Relaxed structures: GaAl5As6

The amount of Si in GaAl5As6 was varied, by putting it in place of one Al atom (site 4 of 5) in cells of 48 and 12 atoms. In each cell the atoms and the lattice relaxed.

GaAl5As6 (P3m1), relaxed in WC (Quantum ESPRESSO):
{"group": "P3m1", "cell": {"a": 4.017, "c": 19.658}, "sites": [["Al", "1a", 0, 0, 0.5], ["Al", "1b", "1/3", "2/3", 0.1666], ["Al", "1b", "1/3", "2/3", 0.6668], ["Al", "1c", "2/3", "1/3", 0.3333], ["Al", "1c", "2/3", "1/3", 0.8337], ["As", "1a", 0, 0, 0.3749], ["As", "1a", 0, 0, 0.8749], ["As", "1b", "1/3", "2/3", 0.0416], ["As", "1b", "1/3", "2/3", 0.5417], ["As", "1c", "2/3", "1/3", 0.2081], ["As", "1c", "2/3", "1/3", 0.7085], ["Ga", "1a", 0, 0, 0.9998]]}

Si substituting for Al (site 4 of 5) in GaAl5As6 (P3m1), 5% Si, relaxed in r2SCAN (VASP):
{"group": "P3m1", "cell": {"a": 8.023, "c": 19.593}, "sites": [["Al", "1a", 0, 0, 0.1671], ["Al", "1b", "1/3", "2/3", 0.4994], ["Al", "1c", "2/3", "1/3", 0.3348], ["Al", "1c", "2/3", "1/3", 0.834], ["Al", "3d", 0.1654, 0.3308, 0.8336], ["Al", "3d", 0.1667, 0.3333, 0.3335], ["Al", "3d", 0.335, 0.1675, 0.5009], ["Al", "3d", 0.5001, 0.0002, 0.167], ["Al", "3d", 0.5019, 0.0038, 0.6655], ["As", "1a", 0, 0, 0.0419], ["As", "1a", 0, 0, 0.5446], ["As", "1b", "1/3", "2/3", 0.3747], ["As", "1b", "1/3", "2/3", 0.872], ["As", "1c", "2/3", "1/3", 0.209], ["As", "1c", "2/3", "1/3", 0.7087], ["As", "3d", 0.0003, 0.5002, 0.0416], ["As", "3d", 0.0008, 0.5004, 0.5413], ["As", "3d", 0.1648, 0.3297, 0.707], ["As", "3d", 0.1667, 0.3333, 0.2083], ["As", "3d", 0.3318, 0.1659, 0.3759], ["As", "3d", 0.3336, 0.1668, 0.8747], ["Ga", "1b", "1/3", "2/3", 0.9986], ["Ga", "3d", 0.3333, 0.1666, 0.0002], ["Si", "1a", 0, 0, 0.6669]]}

Si substituting for Al (site 4 of 5) in GaAl5As6 (P3m1), 5% Si, relaxed in PBE (GPAW):
{"group": "P3m1", "cell": {"a": 8.127, "c": 19.816}, "sites": [["Al", "1a", 0, 0, 0.1674], ["Al", "1b", "1/3", "2/3", 0.4992], ["Al", "1c", "2/3", "1/3", 0.3348], ["Al", "1c", "2/3", "1/3", 0.8338], ["Al", "3d", 0.1652, 0.3304, 0.8334], ["Al", "3d", 0.1667, 0.3334, 0.3337], ["Al", "3d", 0.3351, 0.1675, 0.5008], ["Al", "3d", 0.5, 0, 0.1673], ["Al", "3d", 0.5024, 0.0047, 0.665], ["As", "1a", 0, 0, 0.0424], ["As", "1a", 0, 0, 0.5443], ["As", "1b", "1/3", "2/3", 0.3747], ["As", "1b", "1/3", "2/3", 0.8713], ["As", "1c", "2/3", "1/3", 0.2092], ["As", "1c", "2/3", "1/3", 0.7085], ["As", "3d", 0.0006, 0.5003, 0.042], ["As", "3d", 0.0008, 0.5004, 0.541], ["As", "3d", 0.1647, 0.3293, 0.7066], ["As", "3d", 0.1666, 0.3333, 0.2086], ["As", "3d", 0.3318, 0.1659, 0.3759], ["As", "3d", 0.3337, 0.1668, 0.8744], ["Ga", "1b", "1/3", "2/3", 0.9991], ["Ga", "3d", 0.3331, 0.1666, 0.0009], ["Si", "1a", 0, 0, 0.6665]]}

Si substituting for Al (site 4 of 5) in GaAl5As6 (P3m1), 20% Si, relaxed in r2SCAN (VASP):
12
Lattice="4.0397 0 0 -2.0198 3.4985 0 0 0 19.32" pbc="T T T"
As 0 2.332 0.775
Al 0 2.332 3.229
As 2.02 1.166 4.034
Al 2.02 1.166 6.488
As 0 0 7.302
Al 0 0 9.743
As 0 2.332 10.534
Si 0 2.332 12.908
As 2.02 1.166 13.564
Al 2.02 1.166 16.054
As 0 0 16.819
Ga 0 0 19.302

Si substituting for Al (site 4 of 5) in GaAl5As6 (P3m1), 20% Si, relaxed in PBE (GPAW):
12
Lattice="4.0864 0 0 -2.0432 3.5389 0 0 0 19.5818" pbc="T T T"
As 0 2.359 0.806
Al 0 2.359 3.284
As 2.043 1.18 4.097
Al 2.043 1.18 6.58
As 0 0 7.403
Al 0 0 9.871
As 0 2.359 10.666
Si 0 2.359 13.072
As 2.043 1.18 13.742
Al 2.043 1.18 16.259
As 0 0 17.039
Ga 0 0 19.566

Si substituting for Al (site 4 of 5) in GaAl5As6 (P3m1), 20% Si, relaxed in WC (Quantum ESPRESSO):
12
Lattice="4.0424 0 0 -2.0212 3.5009 0 0 0 19.3301" pbc="T T T"
As 0 2.334 0.775
Al 0 2.334 3.231
As 2.021 1.167 4.034
Al 2.021 1.167 6.491
As 0 0 7.304
Al 0 0 9.747
As 0 2.334 10.533
Si 0 2.334 12.914
As 2.021 1.167 13.574
Al 2.021 1.167 16.063
As 0 0 16.832
Ga 0 0 19.314
